Relaxed structures: C8H8N18O8

Biaxial strain was applied to C8H8N18O8 in the (001) plane. Positive strain is tensile. The atoms and the rest of the lattice relaxed, so that the only stress is the imposed one.

C8H8N18O8 (P-1), relaxed in HSE06+D3 (VASP):
{"group": "P-1", "cell": {"a": 7.619, "b": 7.877, "c": 8.016, "alpha": 75.65, "beta": 71.95, "gamma": 76.57}, "sites": [["C", "2i", 0.0113, 0.9222, 0.9632], ["C", "2i", 0.1104, 0.7164, 0.8246], ["C", "2i", 0.2684, 0.0697, 0.3968], ["C", "2i", 0.3615, 0.8569, 0.2626], ["H", "2i", 0.0302, 0.1762, 0.5551], ["H", "2i", 0.2121, 0.2978, 0.4954], ["H", "2i", 0.2619, 0.1489, 0.9264], ["H", "2i", 0.4622, 0.8458, 0.7152], ["N", "2i", 0.0645, 0.3045, 0.0952], ["N", "2i", 0.1258, 0.172, 0.0062], ["N", "2i", 0.1657, 0.8523, 0.8549], ["N", "2i", 0.1677, 0.1856, 0.5001], ["N", "2i", 0.2093, 0.9316, 0.3737], ["N", "2i", 0.2364, 0.6031, 0.7069], ["N", "2i", 0.3655, 0.7027, 0.1949], ["N", "2i", 0.4496, 0.0688, 0.3009], ["N", "2i", 0.4901, 0.0678, 0.7867], ["O", "2i", 0.1777, 0.4832, 0.6814], ["O", "2i", 0.2268, 0.6308, 0.2551], ["O", "2i", 0.3952, 0.6371, 0.6392], ["O", "2i", 0.4938, 0.3435, 0.9188]]}

C8H8N18O8 (P-1), relaxed in rVV10 (our DFT code):
{"group": "P-1", "cell": {"a": 7.564, "b": 7.845, "c": 7.869, "alpha": 74.45, "beta": 76.24, "gamma": 73.22}, "sites": [["C", "2i", 0.0112, 0.964, 0.9218], ["C", "2i", 0.1104, 0.825, 0.714], ["C", "2i", 0.2661, 0.3987, 0.0744], ["C", "2i", 0.3586, 0.2655, 0.8587], ["H", "2i", 0.0278, 0.5568, 0.1836], ["H", "2i", 0.2114, 0.4917, 0.3071], ["H", "2i", 0.2649, 0.9236, 0.1506], ["H", "2i", 0.4621, 0.717, 0.8381], ["N", "2i", 0.0664, 0.0939, 0.3085], ["N", "2i", 0.1278, 0.0042, 0.1741], ["N", "2i", 0.1666, 0.8551, 0.8514], ["N", "2i", 0.167, 0.5024, 0.1915], ["N", "2i", 0.206, 0.3775, 0.9339], ["N", "2i", 0.2368, 0.7067, 0.6004], ["N", "2i", 0.3619, 0.1981, 0.7032], ["N", "2i", 0.4489, 0.301, 0.0744], ["N", "2i", 0.491, 0.7865, 0.0643], ["O", "2i", 0.1765, 0.6793, 0.4794], ["O", "2i", 0.2212, 0.2606, 0.6288], ["O", "2i", 0.3989, 0.6386, 0.634], ["O", "2i", 0.497, 0.9189, 0.3432]]}

C8H8N18O8 (P-1), relaxed in r2SCAN+D3(BJ) (our DFT code):
{"group": "P-1", "cell": {"a": 7.49, "b": 7.835, "c": 7.886, "alpha": 75.25, "beta": 76.16, "gamma": 73.69}, "sites": [["C", "2i", 0.0113, 0.9635, 0.9222], ["C", "2i", 0.1109, 0.8252, 0.7155], ["C", "2i", 0.2666, 0.3994, 0.0726], ["C", "2i", 0.3593, 0.2652, 0.8592], ["H", "2i", 0.0296, 0.5578, 0.1814], ["H", "2i", 0.2127, 0.4926, 0.3029], ["H", "2i", 0.2636, 0.926, 0.1497], ["H", "2i", 0.4639, 0.7166, 0.8397], ["N", "2i", 0.0653, 0.0946, 0.3065], ["N", "2i", 0.1269, 0.0057, 0.1729], ["N", "2i", 0.1666, 0.8553, 0.8522], ["N", "2i", 0.1683, 0.5035, 0.1888], ["N", "2i", 0.2072, 0.3781, 0.9331], ["N", "2i", 0.2375, 0.7081, 0.6016], ["N", "2i", 0.3636, 0.1972, 0.7048], ["N", "2i", 0.448, 0.3009, 0.0735], ["N", "2i", 0.4918, 0.7869, 0.0636], ["O", "2i", 0.1784, 0.6823, 0.4813], ["O", "2i", 0.2247, 0.2569, 0.6321], ["O", "2i", 0.3974, 0.6409, 0.6353], ["O", "2i", 0.4958, 0.9172, 0.3409]]}

C8H8N18O8 (P-1), relaxed in r2SCAN+D4 (our DFT code):
{"group": "P-1", "cell": {"a": 7.479, "b": 7.817, "c": 7.919, "alpha": 75.35, "beta": 76.12, "gamma": 73.85}, "sites": [["C", "2i", 0.0112, 0.9638, 0.9223], ["C", "2i", 0.1106, 0.8262, 0.7155], ["C", "2i", 0.2666, 0.4, 0.0732], ["C", "2i", 0.3593, 0.2659, 0.8606], ["H", "2i", 0.0294, 0.558, 0.1817], ["H", "2i", 0.2117, 0.4926, 0.3032], ["H", "2i", 0.2639, 0.9252, 0.1488], ["H", "2i", 0.4645, 0.7171, 0.8387], ["N", "2i", 0.0657, 0.0935, 0.3058], ["N", "2i", 0.1272, 0.0048, 0.1723], ["N", "2i", 0.1665, 0.8559, 0.8519], ["N", "2i", 0.1682, 0.5044, 0.1889], ["N", "2i", 0.2074, 0.3791, 0.934], ["N", "2i", 0.2369, 0.7093, 0.6015], ["N", "2i", 0.3634, 0.1982, 0.7065], ["N", "2i", 0.4477, 0.301, 0.0745], ["N", "2i", 0.4922, 0.7868, 0.0623], ["O", "2i", 0.1773, 0.6833, 0.482], ["O", "2i", 0.2247, 0.2588, 0.634], ["O", "2i", 0.3971, 0.6424, 0.6343], ["O", "2i", 0.4965, 0.9168, 0.3392]]}

C8H8N18O8 (P-1), -1% biaxial strain in the (001) plane, relaxed in HSE06+D3 (VASP):
{"group": "P-1", "cell": {"a": 7.529, "b": 7.885, "c": 7.97, "alpha": 76.5, "beta": 77.45, "gamma": 72.17}, "sites": [["C", "2i", 0.0114, 0.9635, 0.9221], ["C", "2i", 0.1117, 0.8261, 0.7157], ["C", "2i", 0.2687, 0.3986, 0.0683], ["C", "2i", 0.3596, 0.2643, 0.856], ["H", "2i", 0.0299, 0.557, 0.1764], ["H", "2i", 0.216, 0.4955, 0.2954], ["H", "2i", 0.2651, 0.9256, 0.1484], ["H", "2i", 0.4588, 0.7184, 0.8477], ["N", "2i", 0.0653, 0.0938, 0.3049], ["N", "2i", 0.1273, 0.0056, 0.172], ["N", "2i", 0.1677, 0.8557, 0.8517], ["N", "2i", 0.1694, 0.5026, 0.1842], ["N", "2i", 0.2074, 0.3774, 0.9304], ["N", "2i", 0.2392, 0.7089, 0.602], ["N", "2i", 0.3619, 0.1972, 0.7024], ["N", "2i", 0.4509, 0.2998, 0.0675], ["N", "2i", 0.4902, 0.7877, 0.0688], ["O", "2i", 0.1802, 0.6841, 0.4818], ["O", "2i", 0.2215, 0.2594, 0.6309], ["O", "2i", 0.3998, 0.6406, 0.6365], ["O", "2i", 0.4969, 0.9186, 0.3434]]}

C8H8N18O8 (P-1), -1% biaxial strain in the (001) plane, relaxed in rVV10 (our DFT code):
{"group": "P-1", "cell": {"a": 7.49, "b": 7.766, "c": 7.925, "alpha": 74.95, "beta": 76.7, "gamma": 73.2}, "sites": [["C", "2i", 0.0115, 0.9641, 0.9217], ["C", "2i", 0.1123, 0.8254, 0.7135], ["C", "2i", 0.2664, 0.3994, 0.0728], ["C", "2i", 0.3565, 0.2665, 0.8569], ["H", "2i", 0.0279, 0.5577, 0.185], ["H", "2i", 0.216, 0.4902, 0.3051], ["H", "2i", 0.2675, 0.9226, 0.1507], ["H", "2i", 0.4581, 0.7203, 0.8419], ["N", "2i", 0.0664, 0.0931, 0.3089], ["N", "2i", 0.1287, 0.0037, 0.1743], ["N", "2i", 0.1687, 0.855, 0.8512], ["N", "2i", 0.169, 0.5035, 0.1906], ["N", "2i", 0.2038, 0.3799, 0.9329], ["N", "2i", 0.2403, 0.7068, 0.6], ["N", "2i", 0.3581, 0.1998, 0.7018], ["N", "2i", 0.4505, 0.2994, 0.0718], ["N", "2i", 0.491, 0.7877, 0.0669], ["O", "2i", 0.1801, 0.6802, 0.4784], ["O", "2i", 0.2155, 0.2644, 0.6281], ["O", "2i", 0.4038, 0.6379, 0.6345], ["O", "2i", 0.4997, 0.0811, 0.6548]]}

C8H8N18O8 (P-1), -1% biaxial strain in the (001) plane, relaxed in r2SCAN+D3(BJ) (our DFT code):
{"group": "P-1", "cell": {"a": 7.416, "b": 7.69, "c": 7.98, "alpha": 76.12, "beta": 76.91, "gamma": 73.81}, "sites": [["C", "2i", 0.0118, 0.9639, 0.922], ["C", "2i", 0.1131, 0.8262, 0.7146], ["C", "2i", 0.2667, 0.401, 0.071], ["C", "2i", 0.3578, 0.2662, 0.858], ["H", "2i", 0.0291, 0.5598, 0.1816], ["H", "2i", 0.2159, 0.4929, 0.3001], ["H", "2i", 0.2658, 0.9243, 0.1497], ["H", "2i", 0.4608, 0.7191, 0.8429], ["N", "2i", 0.0648, 0.0932, 0.3072], ["N", "2i", 0.1274, 0.0045, 0.1733], ["N", "2i", 0.1689, 0.8556, 0.8516], ["N", "2i", 0.1697, 0.5065, 0.1871], ["N", "2i", 0.2055, 0.381, 0.932], ["N", "2i", 0.2413, 0.7087, 0.6007], ["N", "2i", 0.3607, 0.1985, 0.704], ["N", "2i", 0.4492, 0.2998, 0.0714], ["N", "2i", 0.4916, 0.7881, 0.0655], ["O", "2i", 0.1822, 0.6834, 0.4802], ["O", "2i", 0.2199, 0.2601, 0.6325], ["O", "2i", 0.4027, 0.6407, 0.6348], ["O", "2i", 0.4978, 0.9175, 0.3425]]}

C8H8N18O8 (P-1), -1% biaxial strain in the (001) plane, relaxed in r2SCAN+D4 (our DFT code):
{"group": "P-1", "cell": {"a": 7.433, "b": 7.73, "c": 7.967, "alpha": 75.86, "beta": 76.71, "gamma": 73.51}, "sites": [["C", "2i", 0.0118, 0.9639, 0.9221], ["C", "2i", 0.1134, 0.826, 0.715], ["C", "2i", 0.2668, 0.4004, 0.0709], ["C", "2i", 0.3579, 0.266, 0.858], ["H", "2i", 0.029, 0.5588, 0.182], ["H", "2i", 0.2155, 0.4913, 0.3006], ["H", "2i", 0.2658, 0.9241, 0.1494], ["H", "2i", 0.4605, 0.7193, 0.8435], ["N", "2i", 0.0644, 0.0932, 0.3066], ["N", "2i", 0.1273, 0.0045, 0.173], ["N", "2i", 0.169, 0.8555, 0.8518], ["N", "2i", 0.1696, 0.5054, 0.1874], ["N", "2i", 0.2055, 0.3804, 0.9323], ["N", "2i", 0.2417, 0.7085, 0.6012], ["N", "2i", 0.3609, 0.1986, 0.704], ["N", "2i", 0.4494, 0.2997, 0.0709], ["N", "2i", 0.4915, 0.788, 0.0659], ["O", "2i", 0.1829, 0.6833, 0.4807], ["O", "2i", 0.2199, 0.2603, 0.6327], ["O", "2i", 0.403, 0.6404, 0.6354], ["O", "2i", 0.4976, 0.9173, 0.3426]]}

C8H8N18O8 (P-1), +1% biaxial strain in the (001) plane, relaxed in HSE06+D3 (VASP):
{"group": "P-1", "cell": {"a": 7.68, "b": 7.837, "c": 8.044, "alpha": 75.64, "beta": 72.17, "gamma": 76.64}, "sites": [["C", "2i", 0.0109, 0.9222, 0.963], ["C", "2i", 0.1085, 0.7161, 0.8245], ["C", "2i", 0.268, 0.0708, 0.3966], ["C", "2i", 0.3632, 0.8578, 0.2622], ["H", "2i", 0.0305, 0.1748, 0.5544], ["H", "2i", 0.2091, 0.2987, 0.4977], ["H", "2i", 0.2597, 0.1494, 0.9281], ["H", "2i", 0.4663, 0.8415, 0.7125], ["N", "2i", 0.0648, 0.305, 0.0961], ["N", "2i", 0.1253, 0.1722, 0.0072], ["N", "2i", 0.1637, 0.8523, 0.8554], ["N", "2i", 0.1661, 0.1862, 0.4995], ["N", "2i", 0.2113, 0.9315, 0.3723], ["N", "2i", 0.233, 0.6025, 0.7074], ["N", "2i", 0.3694, 0.7024, 0.1943], ["N", "2i", 0.4477, 0.0715, 0.3024], ["N", "2i", 0.4907, 0.0653, 0.7854], ["O", "2i", 0.1745, 0.4822, 0.6817], ["O", "2i", 0.2331, 0.6286, 0.2528], ["O", "2i", 0.3904, 0.6364, 0.6402], ["O", "2i", 0.4901, 0.3428, 0.9179]]}

C8H8N18O8 (P-1), +1% biaxial strain in the (001) plane, relaxed in rVV10 (our DFT code):
{"group": "P-1", "cell": {"a": 7.641, "b": 7.801, "c": 7.923, "alpha": 74.12, "beta": 73.2, "gamma": 75.88}, "sites": [["C", "2i", 0.011, 0.9217, 0.9636], ["C", "2i", 0.1092, 0.714, 0.824], ["C", "2i", 0.2659, 0.0751, 0.3974], ["C", "2i", 0.3609, 0.8588, 0.2638], ["H", "2i", 0.0277, 0.1819, 0.5551], ["H", "2i", 0.2075, 0.3083, 0.4931], ["H", "2i", 0.2621, 0.1513, 0.9253], ["H", "2i", 0.4657, 0.8354, 0.714], ["N", "2i", 0.0658, 0.3087, 0.0956], ["N", "2i", 0.1266, 0.1743, 0.0054], ["N", "2i", 0.1649, 0.8516, 0.8549], ["N", "2i", 0.165, 0.192, 0.5006], ["N", "2i", 0.2083, 0.9338, 0.3743], ["N", "2i", 0.2342, 0.6004, 0.7057], ["N", "2i", 0.3665, 0.7021, 0.1962], ["N", "2i", 0.4475, 0.0759, 0.3022], ["N", "2i", 0.4909, 0.0632, 0.7857], ["O", "2i", 0.1744, 0.4791, 0.6781], ["O", "2i", 0.2283, 0.6258, 0.2575], ["O", "2i", 0.3947, 0.634, 0.6381], ["O", "2i", 0.4928, 0.3436, 0.9195]]}

C8H8N18O8 (P-1), +1% biaxial strain in the (001) plane, relaxed in r2SCAN+D3(BJ) (our DFT code):
{"group": "P-1", "cell": {"a": 7.565, "b": 7.845, "c": 7.86, "alpha": 75.3, "beta": 76.18, "gamma": 73.81}, "sites": [["C", "2i", 0.0113, 0.9634, 0.9221], ["C", "2i", 0.1101, 0.8248, 0.7152], ["C", "2i", 0.2663, 0.3989, 0.0729], ["C", "2i", 0.3615, 0.2637, 0.8596], ["H", "2i", 0.0296, 0.5567, 0.1789], ["H", "2i", 0.2088, 0.4951, 0.3029], ["H", "2i", 0.2603, 0.9271, 0.151], ["H", "2i", 0.4679, 0.7133, 0.8372], ["N", "2i", 0.0641, 0.0956, 0.3072], ["N", "2i", 0.1253, 0.0063, 0.1735], ["N", "2i", 0.1651, 0.8555, 0.8522], ["N", "2i", 0.1664, 0.5031, 0.1883], ["N", "2i", 0.2095, 0.3754, 0.9327], ["N", "2i", 0.2355, 0.7078, 0.6012], ["N", "2i", 0.3681, 0.1949, 0.7044], ["N", "2i", 0.4463, 0.3025, 0.0749], ["N", "2i", 0.4919, 0.786, 0.0623], ["O", "2i", 0.1767, 0.6814, 0.4809], ["O", "2i", 0.2314, 0.2528, 0.6305], ["O", "2i", 0.3939, 0.6415, 0.6344], ["O", "2i", 0.4914, 0.9182, 0.3408]]}

C8H8N18O8 (P-1), +1% biaxial strain in the (001) plane, relaxed in r2SCAN+D4 (our DFT code):
{"group": "P-1", "cell": {"a": 7.584, "b": 7.845, "c": 7.886, "alpha": 75.07, "beta": 73.51, "gamma": 75.97}, "sites": [["C", "2i", 0.0114, 0.9222, 0.9633], ["C", "2i", 0.1106, 0.7155, 0.8245], ["C", "2i", 0.2664, 0.0728, 0.3983], ["C", "2i", 0.3616, 0.8595, 0.2634], ["H", "2i", 0.0296, 0.1793, 0.556], ["H", "2i", 0.2087, 0.3032, 0.494], ["H", "2i", 0.2601, 0.1509, 0.927], ["H", "2i", 0.4676, 0.8379, 0.7135], ["N", "2i", 0.0636, 0.3068, 0.0958], ["N", "2i", 0.125, 0.1733, 0.0063], ["N", "2i", 0.1652, 0.8524, 0.8553], ["N", "2i", 0.1664, 0.1885, 0.5022], ["N", "2i", 0.2094, 0.9329, 0.3748], ["N", "2i", 0.2361, 0.6016, 0.7074], ["N", "2i", 0.3682, 0.7044, 0.1947], ["N", "2i", 0.4466, 0.0744, 0.3024], ["N", "2i", 0.4917, 0.0628, 0.786], ["O", "2i", 0.1778, 0.4812, 0.6812], ["O", "2i", 0.2314, 0.6308, 0.2526], ["O", "2i", 0.3943, 0.6351, 0.6408], ["O", "2i", 0.4911, 0.3411, 0.9181]]}

C8H8N18O8 (P-1), +2% biaxial strain in the (001) plane, relaxed in HSE06+D3 (VASP):
{"group": "P-1", "cell": {"a": 7.756, "b": 7.786, "c": 8.123, "alpha": 75.2, "beta": 72.17, "gamma": 76.3}, "sites": [["C", "2i", 0.0106, 0.9224, 0.9628], ["C", "2i", 0.1068, 0.7169, 0.824], ["C", "2i", 0.2678, 0.0715, 0.3958], ["C", "2i", 0.364, 0.8586, 0.2614], ["H", "2i", 0.0315, 0.1736, 0.5529], ["H", "2i", 0.2063, 0.3001, 0.4974], ["H", "2i", 0.2575, 0.1493, 0.9299], ["H", "2i", 0.4697, 0.8393, 0.7106], ["N", "2i", 0.0648, 0.3043, 0.0975], ["N", "2i", 0.1246, 0.1718, 0.0083], ["N", "2i", 0.1618, 0.8527, 0.8556], ["N", "2i", 0.1654, 0.1864, 0.4984], ["N", "2i", 0.2127, 0.9318, 0.3704], ["N", "2i", 0.23, 0.6032, 0.7073], ["N", "2i", 0.3712, 0.7029, 0.1933], ["N", "2i", 0.446, 0.073, 0.3031], ["N", "2i", 0.4917, 0.0638, 0.7848], ["O", "2i", 0.1716, 0.4834, 0.6809], ["O", "2i", 0.2364, 0.6286, 0.2504], ["O", "2i", 0.3861, 0.6365, 0.6412], ["O", "2i", 0.4893, 0.3422, 0.9177]]}

C8H8N18O8 (P-1), +2% biaxial strain in the (001) plane, relaxed in rVV10 (our DFT code):
{"group": "P-1", "cell": {"a": 7.716, "b": 7.737, "c": 8.001, "alpha": 73.77, "beta": 73.2, "gamma": 75.58}, "sites": [["C", "2i", 0.0108, 0.9218, 0.9634], ["C", "2i", 0.1078, 0.7144, 0.8232], ["C", "2i", 0.2658, 0.0758, 0.3965], ["C", "2i", 0.3628, 0.8593, 0.2626], ["H", "2i", 0.0284, 0.1803, 0.5537], ["H", "2i", 0.2045, 0.3094, 0.494], ["H", "2i", 0.2597, 0.1518, 0.9273], ["H", "2i", 0.4694, 0.8323, 0.7115], ["N", "2i", 0.0656, 0.3087, 0.0972], ["N", "2i", 0.1257, 0.1744, 0.0067], ["N", "2i", 0.163, 0.8519, 0.855], ["N", "2i", 0.1639, 0.1922, 0.4994], ["N", "2i", 0.2104, 0.9336, 0.372], ["N", "2i", 0.2315, 0.6007, 0.7052], ["N", "2i", 0.3704, 0.7019, 0.1944], ["N", "2i", 0.4459, 0.0779, 0.3032], ["N", "2i", 0.4912, 0.0614, 0.785], ["O", "2i", 0.1719, 0.4794, 0.6771], ["O", "2i", 0.2345, 0.6239, 0.2537], ["O", "2i", 0.3904, 0.6339, 0.6385], ["O", "2i", 0.4892, 0.3431, 0.9196]]}

C8H8N18O8 (P-1), +2% biaxial strain in the (001) plane, relaxed in r2SCAN+D3(BJ) (our DFT code):
{"group": "P-1", "cell": {"a": 7.64, "b": 7.802, "c": 7.923, "alpha": 74.96, "beta": 73.81, "gamma": 75.89}, "sites": [["C", "2i", 0.0111, 0.9221, 0.9631], ["C", "2i", 0.1088, 0.7155, 0.8242], ["C", "2i", 0.2662, 0.0735, 0.3975], ["C", "2i", 0.363, 0.86, 0.2623], ["H", "2i", 0.0304, 0.1775, 0.555], ["H", "2i", 0.2062, 0.304, 0.4954], ["H", "2i", 0.2578, 0.1515, 0.929], ["H", "2i", 0.4712, 0.8348, 0.7115], ["N", "2i", 0.0637, 0.3071, 0.0971], ["N", "2i", 0.1243, 0.1736, 0.0075], ["N", "2i", 0.1633, 0.8525, 0.8557], ["N", "2i", 0.1653, 0.1888, 0.501], ["N", "2i", 0.2113, 0.9326, 0.3727], ["N", "2i", 0.2329, 0.6014, 0.7075], ["N", "2i", 0.3714, 0.7039, 0.1934], ["N", "2i", 0.4449, 0.0764, 0.3031], ["N", "2i", 0.4923, 0.061, 0.7855], ["O", "2i", 0.1746, 0.4807, 0.681], ["O", "2i", 0.2369, 0.6285, 0.2501], ["O", "2i", 0.3896, 0.6347, 0.6416], ["O", "2i", 0.4887, 0.3408, 0.9183]]}

C8H8N18O8 (P-1), +2% biaxial strain in the (001) plane, relaxed in r2SCAN+D4 (our DFT code):
{"group": "P-1", "cell": {"a": 7.659, "b": 7.793, "c": 7.964, "alpha": 74.71, "beta": 73.51, "gamma": 75.47}, "sites": [["C", "2i", 0.0114, 0.9222, 0.963], ["C", "2i", 0.1101, 0.7159, 0.8237], ["C", "2i", 0.2662, 0.0737, 0.3969], ["C", "2i", 0.3635, 0.8602, 0.262], ["H", "2i", 0.03, 0.1787, 0.5542], ["H", "2i", 0.2056, 0.3045, 0.4943], ["H", "2i", 0.2571, 0.1512, 0.9289], ["H", "2i", 0.4713, 0.8354, 0.7117], ["N", "2i", 0.0623, 0.3066, 0.0974], ["N", "2i", 0.1235, 0.1733, 0.0075], ["N", "2i", 0.1638, 0.8527, 0.8553], ["N", "2i", 0.1649, 0.1894, 0.5002], ["N", "2i", 0.2116, 0.9332, 0.3722], ["N", "2i", 0.2346, 0.6019, 0.7068], ["N", "2i", 0.3723, 0.7042, 0.1931], ["N", "2i", 0.4449, 0.0761, 0.3029], ["N", "2i", 0.4919, 0.0613, 0.7857], ["O", "2i", 0.177, 0.4813, 0.6803], ["O", "2i", 0.238, 0.6291, 0.25], ["O", "2i", 0.3911, 0.6352, 0.6409], ["O", "2i", 0.4878, 0.3407, 0.9187]]}

C8H8N18O8 (P-1), +2% biaxial strain in the (001) plane, other dimensions held, relaxed in HSE06+D3 (VASP):
{"group": "P-1", "cell": {"a": 7.756, "b": 7.965, "c": 8.122, "alpha": 75.26, "beta": 72.18, "gamma": 76.14}, "sites": [["C", "2i", 0.011, 0.9232, 0.9638], ["C", "2i", 0.1085, 0.7197, 0.8275], ["C", "2i", 0.269, 0.0711, 0.3954], ["C", "2i", 0.3634, 0.8609, 0.2633], ["H", "2i", 0.0333, 0.1751, 0.5513], ["H", "2i", 0.2093, 0.297, 0.493], ["H", "2i", 0.2567, 0.1476, 0.9278], ["H", "2i", 0.468, 0.8435, 0.7135], ["N", "2i", 0.0629, 0.3009, 0.0934], ["N", "2i", 0.1235, 0.1698, 0.0058], ["N", "2i", 0.1625, 0.854, 0.8572], ["N", "2i", 0.1677, 0.1853, 0.4971], ["N", "2i", 0.2129, 0.9342, 0.3723], ["N", "2i", 0.2323, 0.6071, 0.7117], ["N", "2i", 0.3686, 0.708, 0.1969], ["N", "2i", 0.447, 0.0712, 0.3018], ["N", "2i", 0.4918, 0.064, 0.7847], ["O", "2i", 0.1745, 0.4894, 0.6861], ["O", "2i", 0.2332, 0.6366, 0.2561], ["O", "2i", 0.3883, 0.6397, 0.6456], ["O", "2i", 0.4932, 0.3376, 0.9149]]}

C8H8N18O8 (P-1), +2% biaxial strain in the (001) plane, other dimensions held, relaxed in rVV10 (our DFT code):
{"group": "P-1", "cell": {"a": 7.717, "b": 7.885, "c": 8.002, "alpha": 74.16, "beta": 73.2, "gamma": 75.99}, "sites": [["C", "2i", 0.0107, 0.9224, 0.9641], ["C", "2i", 0.1076, 0.7165, 0.8262], ["C", "2i", 0.2669, 0.0751, 0.3963], ["C", "2i", 0.3612, 0.8607, 0.2647], ["H", "2i", 0.0307, 0.1804, 0.5522], ["H", "2i", 0.2071, 0.3072, 0.4892], ["H", "2i", 0.2597, 0.1507, 0.9255], ["H", "2i", 0.4672, 0.8362, 0.7139], ["N", "2i", 0.0656, 0.3062, 0.0938], ["N", "2i", 0.1258, 0.1729, 0.0048], ["N", "2i", 0.1628, 0.853, 0.8564], ["N", "2i", 0.1666, 0.1906, 0.4989], ["N", "2i", 0.2099, 0.935, 0.3738], ["N", "2i", 0.2314, 0.6037, 0.7089], ["N", "2i", 0.3663, 0.705, 0.1986], ["N", "2i", 0.4468, 0.0761, 0.3019], ["N", "2i", 0.4919, 0.062, 0.7847], ["O", "2i", 0.172, 0.4838, 0.6814], ["O", "2i", 0.2289, 0.6303, 0.259], ["O", "2i", 0.3904, 0.6367, 0.6422], ["O", "2i", 0.4941, 0.3416, 0.9149]]}

C8H8N18O8 (P-1), +2% biaxial strain in the (001) plane, other dimensions held, relaxed in r2SCAN+D3(BJ) (our DFT code):
{"group": "P-1", "cell": {"a": 7.641, "b": 7.923, "c": 7.969, "alpha": 75.09, "beta": 75.68, "gamma": 73.81}, "sites": [["C", "2i", 0.0112, 0.964, 0.923], ["C", "2i", 0.109, 0.8274, 0.718], ["C", "2i", 0.2663, 0.3986, 0.0758], ["C", "2i", 0.3622, 0.2656, 0.8647], ["H", "2i", 0.0307, 0.5549, 0.1808], ["H", "2i", 0.2062, 0.4931, 0.3038], ["H", "2i", 0.2575, 0.9262, 0.1486], ["H", "2i", 0.4709, 0.7127, 0.8357], ["N", "2i", 0.0634, 0.0928, 0.3034], ["N", "2i", 0.124, 0.0047, 0.171], ["N", "2i", 0.1633, 0.8568, 0.8533], ["N", "2i", 0.166, 0.5017, 0.1901], ["N", "2i", 0.211, 0.376, 0.9374], ["N", "2i", 0.2328, 0.7113, 0.6045], ["N", "2i", 0.3688, 0.1987, 0.7109], ["N", "2i", 0.4447, 0.3032, 0.0776], ["N", "2i", 0.4929, 0.7841, 0.0584], ["O", "2i", 0.1743, 0.6856, 0.4863], ["O", "2i", 0.2333, 0.2571, 0.639], ["O", "2i", 0.3897, 0.645, 0.6362], ["O", "2i", 0.4922, 0.913, 0.3354]]}

C8H8N18O8 (P-1), +2% biaxial strain in the (001) plane, other dimensions held, relaxed in r2SCAN+D4 (our DFT code):
{"group": "P-1", "cell": {"a": 7.659, "b": 7.942, "c": 7.964, "alpha": 74.9, "beta": 73.51, "gamma": 75.69}, "sites": [["C", "2i", 0.0111, 0.923, 0.9639], ["C", "2i", 0.1088, 0.7182, 0.8271], ["C", "2i", 0.2664, 0.0755, 0.3976], ["C", "2i", 0.3623, 0.8642, 0.2652], ["H", "2i", 0.0307, 0.1803, 0.5538], ["H", "2i", 0.2059, 0.3043, 0.4913], ["H", "2i", 0.2576, 0.1489, 0.9263], ["H", "2i", 0.4705, 0.836, 0.7127], ["N", "2i", 0.0635, 0.3034, 0.0931], ["N", "2i", 0.1242, 0.1711, 0.0049], ["N", "2i", 0.1632, 0.8535, 0.8567], ["N", "2i", 0.1658, 0.19, 0.5004], ["N", "2i", 0.211, 0.9369, 0.375], ["N", "2i", 0.2326, 0.6049, 0.7109], ["N", "2i", 0.3693, 0.7099, 0.1986], ["N", "2i", 0.4449, 0.0773, 0.3027], ["N", "2i", 0.4927, 0.0589, 0.7842], ["O", "2i", 0.1742, 0.4865, 0.6852], ["O", "2i", 0.2338, 0.6377, 0.2568], ["O", "2i", 0.3894, 0.6371, 0.6445], ["O", "2i", 0.4913, 0.3364, 0.9126]]}
